Hexagonal ErEuPd8B2 from first principles

The starting structure is that of ErNi4B (P6/mmm), with the Er on one of its sites replaced by Eu, and Ni replaced by Pd.

VASP relaxed the atoms and the lattice in PBE+U, with PBE PAW potentials (B, Pd, Eu, Er_3), a 520 eV cutoff, Gaussian smearing of 0.1 eV, U = 6 eV on Eu f and 6×6×4 k-points along the computed cell's own vectors. The spins are collinear and spin–orbit coupling is left out, so no moment has an orbital part. An atom's moment is the part within a sphere round it, so the atoms' moments needn't add up to the cell's. In a test, a search of spin orders like the one below ended with antiparallel spins for three in four known antiferromagnets, and with parallel ones for seven in eight ferromagnets.

Computing times, on virtual CPUs of a shared Intel Xeon server
Method | k-points | Work | Runs | Total CPU time
PBE+U (VASP) | 6×6×4 | 1 cell of 12 atoms, relaxed | 6 | 55 h
A total includes any relaxation, mostly from another method's geometry, and further runs for band edges, spin states, other properties or references, whose cells and meshes can differ.

The 4f electrons of Er are frozen in the core, as in Er³⁺, so no computed moment includes theirs. By Hund's rules the free ion has 9 μB, from spin and orbit together, and a crystal's field can lower that. The PBE+U formation energy is against the pure elements, each relaxed by the same method, and has no fitted corrections. In a test on known compounds, such values lay typically 0.05 eV per atom from measured enthalpies, and over 0.18 in one case of ten. It doesn't show whether the crystal is stable against other compounds.

The crystal is hexagonal, P6/mmm (No. 191), with a = 5.472 Å, c = 7.594 Å. These and the sites are of the conventional cell, and the computed one has 12 atoms.

Element | Site | Position | Spin moment in PBE+U, without the 4f electrons of Er (μB)
B | 2d | 1/3, 2/3, 1/2 | −0.01
Pd | 2c | 1/3, 2/3, 0 | 0.00
Pd | 6i | 0, 1/2, 0.3032 | −0.01
Eu | 1b | 0, 0, 1/2 | 6.70
Er | 1a | 0, 0, 0 | 0.03

Net spin moment of the 12-atom cell, without the 4f electrons of Er: PBE+U gives 7.03 μB
Formation energy: PBE+U gives −0.554 eV/atom
Volume: PBE+U gives 16.41 Å³ per atom

In PBE+U the state given has parallel spins, and no gap or one of under 0.1 eV. Its spins started with sizes of 7 μB on Eu. The crystal was first relaxed from a start with parallel spins, and two other patterns of signs were then tried at that geometry. The first state is the one given. The nearest other had antiparallel spins that cancel, and lay within 1 meV per atom of Eu of it, above or below. So small a difference leaves the true order open. The relaxation kept the symmetry of the atoms and their starting spins. Any distortions of under 0.02 Å were then averaged out.